Monoclinic CeYCu2Zn2P4 from first principles

CeYCu2Zn2P4 was modelled from CeCuZnP2 (P3m1) by making a 1 + 1 superlattice of Ce and Y (11-20) planes.

Method
The geometry is from PBE (VASP, 500 eV cutoff) under symmetry constraints. Single-point runs followed with r2SCAN (GPAW). Values from the machine-learned potential PET-OMat-S follow a separate relaxation.

Computing times, on virtual CPUs of a shared server
Method | k-points | One run
PBE (VASP) | 8×5×4 | not given
r2SCAN (GPAW) | 8×5×4 | 13 min on 8 CPUs
PET-OMat-S | n/a | under 1 s on 1 CPU
One run is the wall time to compute the 10-atom cell from scratch, at fixed geometry with those k-points, plus any analysis of its bands, orbitals and charges, which differs between methods.

The formation energy's elemental references include orthorhombic P. The spins were started parallel, and another order may lie lower.

Structure
Monoclinic, Pm (No. 6), with a = 6.617 Å, b = 3.998 Å, c = 6.919 Å, β = 90.0°
P 1a (0.739, 0, 0.336), 1b (0.746, 1/2, 0.830), 1a (0.264, 0, 0.999), 1b (0.257, 1/2, 0.501)
Cu 1a (0.358, 0, 0.337), 1b (0.359, 1/2, 0.831)
Zn 1a (0.629, 0, 0.998), 1b (0.623, 1/2, 0.501)
Y 1a (0.015, 0, 0.667)
Ce 1b (0.011, 1/2, 0.166)

Properties
Property | PBE | PET-OMat-S | r2SCAN
Formation energy (eV/atom) | −0.768 | −0.774 | n/a
Spin moment per atom (μB) | 0.09 | n/a | 0.09
Volume per atom (Å³) | 18.30 | 18.22 | n/a
Bulk modulus (GPa) | n/a | 84 | n/a

It has no band gap in PBE, and the states at the Fermi level are mainly Ce f. Local-orbital PBE in the program CP2K has no result, as it didn't converge within the allowed steps.

Stability
At 0 K, PET-OMat-S finds no imaginary vibration in a supercell of 80 atoms.